Crystal record: Al4Si2SeS (P1)

Al4Si2SeS was built from Al2SiS (I-42d) by replacing 50% of the S by Se in an ordered pattern, then rearranging the Si and Se atoms into a pattern of space group P1.

Structure relaxed by HSE06 in the program VASP. Relaxed separately: r2SCAN (VASP).

Computing times, on virtual CPUs of a shared Intel Xeon server
Method | k-points | One run
HSE06 (VASP) | 3×3×2 | not given
r2SCAN (VASP) | 4×4×3 | not given
r2SCAN+D3(BJ) (GPAW) | 4×4×3 | 7.1 min on 2 CPUs
PBE0 (VASP) | 2×2×2 | not given
One run is the wall time to compute the 16-atom cell from scratch, at fixed geometry with those k-points, plus any analysis of its bands, orbitals and charges, which differs between methods. Semilocal runs correct the energies, forces and stresses of HSE06 (VASP) for a coarse k-mesh, and a single run's time leaves them out.

The formation energy's elemental references include the S8 molecule. The HSE06 k-mesh is coarse, which can put its gap about 0.05 eV off.

Band gap (eV): HSE06 gives 0.75, r2SCAN gives 0.44
Formation energy (eV/atom): HSE06 gives −0.355, r2SCAN gives −0.360
Volume per atom (Å³): HSE06 gives 22.56, r2SCAN gives 22.58

In HSE06 the gap is nearly direct in this ordered cell; the valence edge is mainly Si p and Al p. PBE0 typically makes a semiconductor's gap 0.5 eV too wide. The hybrid PBE0 in the program VASP disagrees on the band gap, giving 1.45 eV. Local-orbital LDA in the program SIESTA disagrees on the band gap, giving 0.07 eV.

At 0 K, the machine-learned potential PET-OMAD-S finds no imaginary vibration in a supercell of 64 atoms. In HSE06 another ordering, of space group C2, lies 43 meV/atom lower.

The crystal is triclinic, P1 (No. 1), with a = 6.863 Å, b = 6.886 Å, c = 8.054 Å, α = 89.9°, β = 89.9°, γ = 71.6°. Its sites are Al (0.882, 0.377, 0.007), (0.369, 0.889, 0.523), (0.355, 0.362, 0.772), (0.898, 0.864, 0.255), (0.362, 0.877, 0.994), (0.901, 0.368, 0.513), (0.351, 0.389, 0.248), (0.888, 0.869, 0.763); Si (0.985, 0.499, 0.260), (0.518, 0.997, 0.760), (0.995, 0.008, 0.011), (0.991, 0.506, 0.760); Se (0.499, 0.499, 0.504), (0.503, 0.001, 0.262); S (0.499, 1/2, 0.013), (0.004, 0.997, 0.505).